Relaxed structures: W3Ge2Si4

Biaxial strain was applied to W3Ge2Si4 in the (100) plane. Positive strain is tensile. Indices refer to the conventional cell of the ordered crystal (Cm). On the tetragonal axes of the simpler crystal in which Si and Ge aren't told apart, (100) is of the type {112}. The atoms and the rest of the lattice relaxed, so that the only stress is the imposed one.

W3Ge2Si4 (Cm), relaxed in LDA (Quantum ESPRESSO):
{"group": "Cm", "cell": {"a": 12.049, "b": 4.551, "c": 4.553, "beta": 100.88}, "sites": [["Ge", "2a", 0.1114, 0, 0.556], ["Ge", "2a", 0.2777, 0.5, 0.8862], ["Si", "2a", 0.052, 0.5, 0.7812], ["Si", "2a", 0.2231, 0, 0.1192], ["Si", "2a", 0.3885, 0.5, 0.4462], ["Si", "2a", 0.4456, 0, 0.2192], ["W", "2a", 0, 0, 0.001], ["W", "2a", 0.1656, 0.5, 0.3284], ["W", "2a", 0.336, 0, 0.6625]]}

W3Ge2Si4 (Cm), +0.75% biaxial strain in the (100) plane, relaxed in r2SCAN (VASP):
{"group": "Cm", "cell": {"a": 12.117, "b": 4.633, "c": 4.615, "beta": 100.69}, "sites": [["Ge", "2a", 0.2223, 0, 0.1144], ["Ge", "2a", 0.3886, 0.5, 0.4449], ["Si", "2a", 0.0542, 0.5, 0.7819], ["Si", "2a", 0.1117, 0, 0.5529], ["Si", "2a", 0.277, 0.5, 0.8795], ["Si", "2a", 0.4482, 0, 0.2175], ["W", "2a", 0.1639, 0.5, 0.3378], ["W", "2a", 0.3343, 0, 0.6719], ["W", "2a", 0.4999, 0.5, 0.9991]]}

W3Ge2Si4 (Cm), +0.75% biaxial strain in the (100) plane, relaxed in LDA (Quantum ESPRESSO):
{"group": "Cm", "cell": {"a": 12.02, "b": 4.585, "c": 4.587, "beta": 100.95}, "sites": [["Ge", "2a", 0.1114, 0, 0.5554], ["Ge", "2a", 0.2777, 0.5, 0.8858], ["Si", "2a", 0.0521, 0.5, 0.7819], ["Si", "2a", 0.2231, 0, 0.1197], ["Si", "2a", 0.3884, 0.5, 0.4466], ["Si", "2a", 0.4456, 0, 0.2186], ["W", "2a", 0.0001, 0, 0.0011], ["W", "2a", 0.1657, 0.5, 0.3284], ["W", "2a", 0.336, 0, 0.6624]]}

W3Ge2Si4 (Cm), +1.5% biaxial strain in the (100) plane, relaxed in r2SCAN (VASP):
{"group": "Cm", "cell": {"a": 12.092, "b": 4.667, "c": 4.65, "beta": 100.76}, "sites": [["Ge", "2a", 0.2223, 0, 0.1149], ["Ge", "2a", 0.3886, 0.5, 0.4454], ["Si", "2a", 0.0543, 0.5, 0.7825], ["Si", "2a", 0.1118, 0, 0.5525], ["Si", "2a", 0.277, 0.5, 0.8789], ["Si", "2a", 0.4481, 0, 0.2168], ["W", "2a", 0.1639, 0.5, 0.338], ["W", "2a", 0.3343, 0, 0.672], ["W", "2a", 0.4998, 0.5, 0.9991]]}

W3Ge2Si4 (Cm), +1.5% biaxial strain in the (100) plane, relaxed in LDA (Quantum ESPRESSO):
{"group": "Cm", "cell": {"a": 11.993, "b": 4.62, "c": 4.621, "beta": 101.03}, "sites": [["Ge", "2a", 0.1113, 0, 0.555], ["Ge", "2a", 0.2777, 0.5, 0.8855], ["Si", "2a", 0.0522, 0.5, 0.7826], ["Si", "2a", 0.223, 0, 0.1203], ["Si", "2a", 0.3883, 0.5, 0.4471], ["Si", "2a", 0.4456, 0, 0.2181], ["W", "2a", 0.0003, 0, 0.0011], ["W", "2a", 0.1658, 0.5, 0.3283], ["W", "2a", 0.336, 0, 0.6622]]}

W3Ge2Si4 (Cm), +2.25% biaxial strain in the (100) plane, relaxed in r2SCAN (VASP):
{"group": "Cm", "cell": {"a": 12.069, "b": 4.702, "c": 4.684, "beta": 100.84}, "sites": [["Ge", "2a", 0.2223, 0, 0.1153], ["Ge", "2a", 0.3887, 0.5, 0.4459], ["Si", "2a", 0.0543, 0.5, 0.7832], ["Si", "2a", 0.1119, 0, 0.5519], ["Si", "2a", 0.277, 0.5, 0.8783], ["Si", "2a", 0.4481, 0, 0.2161], ["W", "2a", 0.1639, 0.5, 0.3382], ["W", "2a", 0.3342, 0, 0.6722], ["W", "2a", 0.4996, 0.5, 0.999]]}

W3Ge2Si4 (Cm), +2.25% biaxial strain in the (100) plane, relaxed in LDA (Quantum ESPRESSO):
{"group": "Cm", "cell": {"a": 11.968, "b": 4.654, "c": 4.655, "beta": 101.11}, "sites": [["Ge", "2a", 0.1113, 0, 0.5545], ["Ge", "2a", 0.2776, 0.5, 0.8851], ["Si", "2a", 0.0522, 0.5, 0.7832], ["Si", "2a", 0.223, 0, 0.1209], ["Si", "2a", 0.3882, 0.5, 0.4476], ["Si", "2a", 0.4455, 0, 0.2175], ["W", "2a", 0.0004, 0, 0.0011], ["W", "2a", 0.1658, 0.5, 0.3281], ["W", "2a", 0.336, 0, 0.662]]}

W3Ge2Si4 (Cm), +2.25% biaxial strain in the (100) plane, other dimensions held, relaxed in r2SCAN (VASP):
{"group": "Cm", "cell": {"a": 12.154, "b": 4.702, "c": 4.684, "beta": 100.86}, "sites": [["Ge", "2a", 0.2222, 0, 0.1152], ["Ge", "2a", 0.3886, 0.5, 0.4459], ["Si", "2a", 0.0541, 0.5, 0.7832], ["Si", "2a", 0.112, 0, 0.5518], ["Si", "2a", 0.2772, 0.5, 0.8781], ["Si", "2a", 0.4483, 0, 0.216], ["W", "2a", 0.1638, 0.5, 0.3383], ["W", "2a", 0.3342, 0, 0.6724], ["W", "2a", 0.4997, 0.5, 0.9991]]}

W3Ge2Si4 (Cm), +2.25% biaxial strain in the (100) plane, other dimensions held, relaxed in LDA (Quantum ESPRESSO):
{"group": "Cm", "cell": {"a": 12.059, "b": 4.654, "c": 4.655, "beta": 101.13}, "sites": [["Ge", "2a", 0.1114, 0, 0.5545], ["Ge", "2a", 0.2778, 0.5, 0.8851], ["Si", "2a", 0.052, 0.5, 0.7832], ["Si", "2a", 0.2228, 0, 0.1211], ["Si", "2a", 0.3881, 0.5, 0.4477], ["Si", "2a", 0.4457, 0, 0.2175], ["W", "2a", 0.0003, 0, 0.001], ["W", "2a", 0.1658, 0.5, 0.3279], ["W", "2a", 0.3361, 0, 0.6619]]}
